Magnetic moments of Ni2GaO4 (Fd-3m)

The starting structure is that of V2AlO4 (I41/amd), with V replaced by Ni, and Al replaced by Ga.

Method
VASP relaxed the atoms and the lattice in PBE+U, with PBE PAW potentials (O, Ni_pv, Ga_d), a 520 eV cutoff, Gaussian smearing of 0.05 eV, U = 6.2 eV on Ni d and 5×5×5 k-points along the computed cell's own vectors. r2SCAN was run once at that geometry, with no U, from the same starting spins. The spins are collinear and spin–orbit coupling is left out, so no moment has an orbital part. An atom's moment is the part within a sphere round it, so the atoms' moments needn't add up to the cell's. In a test, such moments on V to Ni lay typically 0.2 to 0.4 μB from measured ordered moments. In a test, a search of spin orders like the one below ended with antiparallel spins for three in four known antiferromagnets, and with parallel ones for seven in eight ferromagnets.

Computing times, on virtual CPUs of a shared Intel Xeon server
Method | k-points | Work | Runs | Total CPU time
PBE+U (VASP) | 5×5×5 | 1 cell of 14 atoms, relaxed | 10 | 2.2 h
r2SCAN (VASP) | 5×5×5 | 1 cell of 14 atoms, fixed geometry | 1 | 14 min
A total includes any relaxation, mostly from another method's geometry, and further runs for band edges, spin states, other properties or references, whose cells and meshes can differ.

In a metal, r2SCAN tends to overstate moments. The PBE+U formation energy is against the pure elements, each relaxed by the same method but with no U on Ni. It includes the fitted corrections of Wang et al. (2021) that the Materials Project uses: −0.687 eV for each O and −2.541 eV for each Ni. In a test on known compounds, such values lay typically 0.05 eV per atom from measured enthalpies, and over 0.18 in one case of ten. It doesn't show whether the crystal is stable against other compounds.

Results
Property | Method and value
Net spin moment of the 14-atom cell | PBE+U gives 6.00 μB, r2SCAN gives 6.00 μB
Formation energy | PBE+U gives −1.553 eV/atom
Volume | PBE+U gives 10.31 Å³ per atom

In PBE+U the state given has parallel spins, and no gap or one of under 0.1 eV. Its spins started with sizes of 1 μB on Ni. The crystal was first relaxed from a start with parallel spins, and two other patterns of signs were then tried at that geometry. The first state is the one given. The nearest other had antiparallel spins that cancel, and lay 52 meV per atom of Ni above it. An order that wasn't tried may lie lower. The relaxation kept the symmetry of the atoms and their starting spins. Any distortions of under 0.02 Å were then averaged out. The crystal started in the space group I41/amd and ended in Fd-3m.

Structure
The crystal is cubic (Fd-3m). Its 14-atom cell in JSON:
{"lattice_angstrom": [[-2.9439, 2.9439, 4.1632], [2.9439, -2.9439, 4.1632], [2.9439, 2.9439, -4.1632]], "species": ["O", "O", "O", "O", "O", "O", "O", "O", "Ni", "Ni", "Ni", "Ni", "Ga", "Ga"], "fractional": [[0.119, 0.881, 0.2379], [0.631, 0.369, 0.7379], [0.1069, 0.369, 0.7379], [0.631, 0.8931, 0.2621], [0.119, 0.881, 0.7621], [0.631, 0.369, 0.2621], [0.6431, 0.881, 0.7621], [0.119, 0.3569, 0.2379], [0.875, 0.625, 0.75], [0.875, 0.125, 0.25], [0.375, 0.125, 0.25], [0.875, 0.125, 0.75], [0.25, 0.75, 0.5], [0.5, 0.5, 0.0]]}

Spin moments in μB, in the same order of atoms:
PBE+U: −0.07 −0.07 −0.07 −0.07 −0.07 −0.07 −0.07 −0.07 1.64 1.64 1.64 1.64 0.04 0.04
r2SCAN: 0.04 0.04 0.04 0.04 0.04 0.04 0.04 0.04 1.38 1.38 1.38 1.38 0.04 0.04